Relaxed structures: Mo5Cu

In Mo5Cu, every Mo atom was replaced by Ta or W. Each began in the structure of Mo5Cu, and the atoms and the lattice relaxed within its symmetry.

Mo5Cu (C2/m), unstable to distortion according to a learned potential, relaxed in HSE06:
{"group": "C2/m", "cell": {"a": 9.084, "b": 2.586, "c": 8.812, "beta": 119.02}, "sites": [["Cu", "2c", 0, 0, 0.5], ["Mo", "2a", 0, 0, 0], ["Mo", "4i", 0.1571, 0.5, 0.3414], ["Mo", "4i", 0.1742, 0.5, 0.8245]]}

Ta5Cu (C2/m), unstable to distortion according to a learned potential, relaxed in PBEsol:
{"group": "C2/m", "cell": {"a": 9.459, "b": 2.86, "c": 8.354, "beta": 115.81}, "sites": [["Cu", "2c", 0, 0, 0.5], ["Ta", "2a", 0, 0, 0], ["Ta", "4i", 0.1493, 0.5, 0.3497], ["Ta", "4i", 0.1795, 0.5, 0.8115]]}

Ta5Cu (C2/m), unstable to distortion according to a learned potential, relaxed in HSE06:
{"group": "C2/m", "cell": {"a": 9.487, "b": 2.911, "c": 8.364, "beta": 115.06}, "sites": [["Cu", "2c", 0, 0, 0.5], ["Ta", "2a", 0, 0, 0], ["Ta", "4i", 0.1495, 0.5, 0.3491], ["Ta", "4i", 0.1805, 0.5, 0.8098]]}

W5Cu (C2/m), unstable to distortion according to a learned potential, relaxed in PBEsol:
{"group": "C2/m", "cell": {"a": 9.109, "b": 2.637, "c": 8.616, "beta": 117.53}, "sites": [["Cu", "2c", 0, 0, 0.5], ["W", "2a", 0, 0, 0], ["W", "4i", 0.1595, 0.5, 0.3415], ["W", "4i", 0.1707, 0.5, 0.8229]]}

W5Cu (C2/m), unstable to distortion according to a learned potential, relaxed in HSE06:
{"group": "C2/m", "cell": {"a": 9.102, "b": 2.635, "c": 8.762, "beta": 117.81}, "sites": [["Cu", "2c", 0, 0, 0.5], ["W", "2a", 0, 0, 0], ["W", "4i", 0.1609, 0.5, 0.3414], ["W", "4i", 0.1708, 0.5, 0.8236]]}

Ta5Cu (C2/m), held on the lattice of Mo5Cu, relaxed in r2SCAN:
{"group": "C2/m", "cell": {"a": 9.131, "b": 2.592, "c": 8.807, "beta": 118.72}, "sites": [["Cu", "2c", 0, 0, 0.5], ["Ta", "2a", 0, 0, 0], ["Ta", "4i", 0.1559, 0.5, 0.3455], ["Ta", "4i", 0.1736, 0.5, 0.8221]]}

Ta5Cu (C2/m), held on the lattice of Mo5Cu, relaxed in PBEsol:
{"group": "C2/m", "cell": {"a": 9.094, "b": 2.578, "c": 8.696, "beta": 118.5}, "sites": [["Cu", "2c", 0, 0, 0.5], ["Ta", "2a", 0, 0, 0], ["Ta", "4i", 0.155, 0.5, 0.3453], ["Ta", "4i", 0.1741, 0.5, 0.8217]]}

Ta5Cu (C2/m), held on the lattice of Mo5Cu, relaxed in HSE06:
{"group": "C2/m", "cell": {"a": 9.085, "b": 2.586, "c": 8.81, "beta": 119.02}, "sites": [["Cu", "2c", 0, 0, 0.5], ["Ta", "2a", 0, 0, 0], ["Ta", "4i", 0.1571, 0.5, 0.3455], ["Ta", "4i", 0.1729, 0.5, 0.8229]]}
